Relaxed structures: In2GaAlP4

In In2GaAlP4, every P atom was replaced by N, As or Sb. Each began in the structure of In2GaAlP4, and the atoms and the lattice relaxed within its symmetry.

In2GaAlP4 (R3m), relaxed in AM05 (VASP):
{"group": "R3m", "cell": {"a": 4.01, "c": 39.376}, "sites": [["Al", "3a", 0, 0, 0.4999], ["Ga", "3a", 0, 0, 0.0001], ["In", "3a", 0, 0, 0.2503], ["In", "3a", 0, 0, 0.7503], ["P", "3a", 0, 0, 0.0598], ["P", "3a", 0, 0, 0.315], ["P", "3a", 0, 0, 0.5597], ["P", "3a", 0, 0, 0.815]]}

In2GaAlP4 (R3m), relaxed in vdW-DF3-opt2 (Quantum ESPRESSO):
{"group": "R3m", "cell": {"a": 4.028, "c": 39.583}, "sites": [["Al", "3a", 0, 0, 0.4998], ["Ga", "3a", 0, 0, 0], ["In", "3a", 0, 0, 0.2504], ["In", "3a", 0, 0, 0.7503], ["P", "3a", 0, 0, 0.0597], ["P", "3a", 0, 0, 0.315], ["P", "3a", 0, 0, 0.5596], ["P", "3a", 0, 0, 0.8151]]}

In2GaAlP4 (R3m), relaxed in r2SCAN+SOC (our DFT code):
{"group": "R3m", "cell": {"a": 4.017, "c": 39.491}, "sites": [["Al", "3a", 0, 0, 0.5001], ["Ga", "3a", 0, 0, 0.9999], ["In", "3a", 0, 0, 0.2497], ["In", "3a", 0, 0, 0.7497], ["P", "3a", 0, 0, 0.1849], ["P", "3a", 0, 0, 0.4404], ["P", "3a", 0, 0, 0.685], ["P", "3a", 0, 0, 0.9403]]}

In2GaAlP4 (R3m), relaxed in PBEsol+D3 (SIESTA):
{"group": "R3m", "cell": {"a": 4.004, "c": 39.356}, "sites": [["Al", "3a", 0, 0, 0.4997], ["Ga", "3a", 0, 0, 0], ["In", "3a", 0, 0, 0.2504], ["In", "3a", 0, 0, 0.7505], ["P", "3a", 0, 0, 0.0598], ["P", "3a", 0, 0, 0.3149], ["P", "3a", 0, 0, 0.5596], ["P", "3a", 0, 0, 0.8151]]}

In2GaAlN4 (R3m), relaxed in vdW-DF3-opt2 (Quantum ESPRESSO):
{"group": "R3m", "cell": {"a": 3.341, "c": 33.138}, "sites": [["Al", "3a", 0, 0, 0.5004], ["Ga", "3a", 0, 0, 0.0004], ["In", "3a", 0, 0, 0.2498], ["In", "3a", 0, 0, 0.7512], ["N", "3a", 0, 0, 0.0586], ["N", "3a", 0, 0, 0.3154], ["N", "3a", 0, 0, 0.557], ["N", "3a", 0, 0, 0.8172]]}

In2GaAlN4 (R3m), relaxed in r2SCAN+SOC (our DFT code):
{"group": "R3m", "cell": {"a": 3.327, "c": 32.994}, "sites": [["Al", "3a", 0, 0, 0.5006], ["Ga", "3a", 0, 0, 0.0004], ["In", "3a", 0, 0, 0.2497], ["In", "3a", 0, 0, 0.7512], ["N", "3a", 0, 0, 0.0585], ["N", "3a", 0, 0, 0.3154], ["N", "3a", 0, 0, 0.5569], ["N", "3a", 0, 0, 0.8173]]}

In2GaAlN4 (R3m), relaxed in PBEsol+D3 (SIESTA):
{"group": "R3m", "cell": {"a": 3.323, "c": 32.981}, "sites": [["Al", "3a", 0, 0, 0.5004], ["Ga", "3a", 0, 0, 0.0003], ["In", "3a", 0, 0, 0.2497], ["In", "3a", 0, 0, 0.7514], ["N", "3a", 0, 0, 0.0586], ["N", "3a", 0, 0, 0.3153], ["N", "3a", 0, 0, 0.5569], ["N", "3a", 0, 0, 0.8174]]}

In2GaAlAs4 (R3m), relaxed in vdW-DF3-opt2 (Quantum ESPRESSO):
{"group": "R3m", "cell": {"a": 4.171, "c": 40.954}, "sites": [["Al", "3a", 0, 0, 0.5002], ["As", "3a", 0, 0, 0.185], ["As", "3a", 0, 0, 0.4402], ["As", "3a", 0, 0, 0.6852], ["As", "3a", 0, 0, 0.94], ["Ga", "3a", 0, 0, 0], ["In", "3a", 0, 0, 0.2496], ["In", "3a", 0, 0, 0.7497]]}

In2GaAlAs4 (R3m), relaxed in r2SCAN+SOC (our DFT code):
{"group": "R3m", "cell": {"a": 4.163, "c": 40.894}, "sites": [["Al", "3a", 0, 0, 0.5001], ["As", "3a", 0, 0, 0.185], ["As", "3a", 0, 0, 0.4403], ["As", "3a", 0, 0, 0.6852], ["As", "3a", 0, 0, 0.9401], ["Ga", "3a", 0, 0, 0.9999], ["In", "3a", 0, 0, 0.2496], ["In", "3a", 0, 0, 0.7497]]}

In2GaAlAs4 (R3m), relaxed in PBEsol+D3 (SIESTA):
{"group": "R3m", "cell": {"a": 4.157, "c": 40.803}, "sites": [["Al", "3a", 0, 0, 0.4997], ["As", "3a", 0, 0, 0.06], ["As", "3a", 0, 0, 0.3148], ["As", "3a", 0, 0, 0.5597], ["As", "3a", 0, 0, 0.8151], ["Ga", "3a", 0, 0, 0.9999], ["In", "3a", 0, 0, 0.2503], ["In", "3a", 0, 0, 0.7505]]}

In2GaAlSb4 (R3m), relaxed in AM05 (VASP):
{"group": "R3m", "cell": {"a": 4.491, "c": 43.975}, "sites": [["Al", "3a", 0, 0, 0.4998], ["Ga", "3a", 0, 0, 0.9998], ["In", "3a", 0, 0, 0.2505], ["In", "3a", 0, 0, 0.7501], ["Sb", "3a", 0, 0, 0.0602], ["Sb", "3a", 0, 0, 0.3147], ["Sb", "3a", 0, 0, 0.5605], ["Sb", "3a", 0, 0, 0.8144]]}

In2GaAlSb4 (R3m), relaxed in vdW-DF3-opt2 (Quantum ESPRESSO):
{"group": "R3m", "cell": {"a": 4.504, "c": 44.113}, "sites": [["Al", "3a", 0, 0, 0.5002], ["Ga", "3a", 0, 0, 0.0002], ["In", "3a", 0, 0, 0.2498], ["In", "3a", 0, 0, 0.7495], ["Sb", "3a", 0, 0, 0.1855], ["Sb", "3a", 0, 0, 0.4396], ["Sb", "3a", 0, 0, 0.6853], ["Sb", "3a", 0, 0, 0.9398]]}

In2GaAlSb4 (R3m), relaxed in r2SCAN+SOC (our DFT code):
{"group": "R3m", "cell": {"a": 4.495, "c": 44.073}, "sites": [["Al", "3a", 0, 0, 0.5002], ["Ga", "3a", 0, 0, 0.0001], ["In", "3a", 0, 0, 0.2499], ["In", "3a", 0, 0, 0.7495], ["Sb", "3a", 0, 0, 0.1855], ["Sb", "3a", 0, 0, 0.4397], ["Sb", "3a", 0, 0, 0.6853], ["Sb", "3a", 0, 0, 0.9398]]}

In2GaAlSb4 (R3m), relaxed in PBEsol+D3 (SIESTA):
{"group": "R3m", "cell": {"a": 4.473, "c": 43.808}, "sites": [["Al", "3a", 0, 0, 0.4997], ["Ga", "3a", 0, 0, 0.9998], ["In", "3a", 0, 0, 0.2505], ["In", "3a", 0, 0, 0.7502], ["Sb", "3a", 0, 0, 0.0602], ["Sb", "3a", 0, 0, 0.3146], ["Sb", "3a", 0, 0, 0.5604], ["Sb", "3a", 0, 0, 0.8145]]}

In2GaAlAs4 (R3m), held on the lattice of In2GaAlP4, relaxed in r2SCAN (our DFT code):
{"group": "R3m", "cell": {"a": 4.017, "c": 39.499}, "sites": [["Al", "3a", 0, 0, 0.5005], ["As", "3a", 0, 0, 0.1847], ["As", "3a", 0, 0, 0.4406], ["As", "3a", 0, 0, 0.6849], ["As", "3a", 0, 0, 0.9404], ["Ga", "3a", 0, 0, 0.0003], ["In", "3a", 0, 0, 0.2493], ["In", "3a", 0, 0, 0.7494]]}

In2GaAlAs4 (R3m), held on the lattice of In2GaAlP4, relaxed in PBEsol (our DFT code):
{"group": "R3m", "cell": {"a": 4.005, "c": 39.334}, "sites": [["Al", "3a", 0, 0, 0.4994], ["As", "3a", 0, 0, 0.0596], ["As", "3a", 0, 0, 0.3151], ["As", "3a", 0, 0, 0.5594], ["As", "3a", 0, 0, 0.8154], ["Ga", "3a", 0, 0, 0.9996], ["In", "3a", 0, 0, 0.2507], ["In", "3a", 0, 0, 0.7508]]}

In2GaAlAs4 (R3m), held on the lattice of In2GaAlP4, relaxed in vdW-DF3-opt2 (Quantum ESPRESSO):
{"group": "R3m", "cell": {"a": 4.028, "c": 39.583}, "sites": [["Al", "3a", 0, 0, 0.4994], ["As", "3a", 0, 0, 0.0597], ["As", "3a", 0, 0, 0.3151], ["As", "3a", 0, 0, 0.5595], ["As", "3a", 0, 0, 0.8153], ["Ga", "3a", 0, 0, 0.9997], ["In", "3a", 0, 0, 0.2507], ["In", "3a", 0, 0, 0.7507]]}

In2GaAlAs4 (R3m), held on the lattice of In2GaAlP4, relaxed in r2SCAN+SOC (our DFT code):
{"group": "R3m", "cell": {"a": 4.017, "c": 39.49}, "sites": [["Al", "3a", 0, 0, 0.5005], ["As", "3a", 0, 0, 0.1847], ["As", "3a", 0, 0, 0.4406], ["As", "3a", 0, 0, 0.6849], ["As", "3a", 0, 0, 0.9404], ["Ga", "3a", 0, 0, 0.0003], ["In", "3a", 0, 0, 0.2493], ["In", "3a", 0, 0, 0.7494]]}

In2GaAlAs4 (R3m), held on the lattice of In2GaAlP4, relaxed in PBEsol+D3 (SIESTA):
{"group": "R3m", "cell": {"a": 4.004, "c": 39.355}, "sites": [["Al", "3a", 0, 0, 0.4993], ["As", "3a", 0, 0, 0.0597], ["As", "3a", 0, 0, 0.3151], ["As", "3a", 0, 0, 0.5594], ["As", "3a", 0, 0, 0.8154], ["Ga", "3a", 0, 0, 0.9996], ["In", "3a", 0, 0, 0.2507], ["In", "3a", 0, 0, 0.7509]]}
